Relaxed structures: YNbSe4

In YNbSe4, one Nb atom in 4 was replaced by Ti, Mo or W. All runs used one cell of 24 atoms, in which the atoms and the lattice relaxed.

YNbSe4 (P2/m), relaxed in rev-vdW-DF2 (VASP):
{"group": "P2/m", "cell": {"a": 5.986, "b": 3.731, "c": 6.718, "beta": 90.92}, "sites": [["Nb", "1f", 0, 0.5, 0.5], ["Se", "2m", 0.262, 0, 0.3546], ["Se", "2n", 0.2686, 0.5, 0.8048], ["Y", "1a", 0, 0, 0]]}

Ti substituting for Nb in YNbSe4 (P2/m), 1 in 4, relaxed in rev-vdW-DF2 (VASP):
{"group": "C2/m", "cell": {"a": 11.883, "b": 14.983, "c": 8.893, "beta": 130.92}, "sites": [["Nb", "2c", 0, 0, 0.5], ["Nb", "4h", 0, 0.2513, 0.5], ["Se", "4i", 0.0167, 0.5, 0.801], ["Se", "4i", 0.0197, 0, 0.8071], ["Se", "8j", 0.0179, 0.2486, 0.8063], ["Se", "8j", 0.2007, 0.3748, 0.6437], ["Se", "8j", 0.203, 0.1247, 0.643], ["Ti", "2d", 0, 0.5, 0.5], ["Y", "8j", 0.2471, 0.3752, 0.9986]]}

Mo substituting for Nb in YNbSe4 (P2/m), 1 in 4, relaxed in rev-vdW-DF2 (VASP):
{"group": "C2/m", "cell": {"a": 11.953, "b": 14.815, "c": 8.859, "beta": 130.9}, "sites": [["Mo", "2c", 0, 0, 0.5], ["Nb", "2d", 0, 0.5, 0.5], ["Nb", "4h", 0, 0.2373, 0.5], ["Se", "4i", 0.015, 0, 0.7984], ["Se", "4i", 0.0192, 0.5, 0.809], ["Se", "8j", 0.0178, 0.2492, 0.8058], ["Se", "8j", 0.2011, 0.3742, 0.6416], ["Se", "8j", 0.2068, 0.1218, 0.6471], ["Y", "8j", 0.2494, 0.3751, 0.9959]]}

W substituting for Nb in YNbSe4 (P2/m), 1 in 4, relaxed in rev-vdW-DF2 (VASP):
{"group": "C2/m", "cell": {"a": 11.985, "b": 14.809, "c": 8.882, "beta": 131.05}, "sites": [["Nb", "2d", 0, 0.5, 0.5], ["Nb", "4h", 0, 0.2429, 0.5], ["Se", "4i", 0.0163, 0, 0.7986], ["Se", "4i", 0.018, 0.5, 0.807], ["Se", "8j", 0.0179, 0.2489, 0.8059], ["Se", "8j", 0.2026, 0.3743, 0.6441], ["Se", "8j", 0.2041, 0.1215, 0.6448], ["W", "2c", 0, 0, 0.5], ["Y", "8j", 0.2482, 0.3748, 0.9967]]}
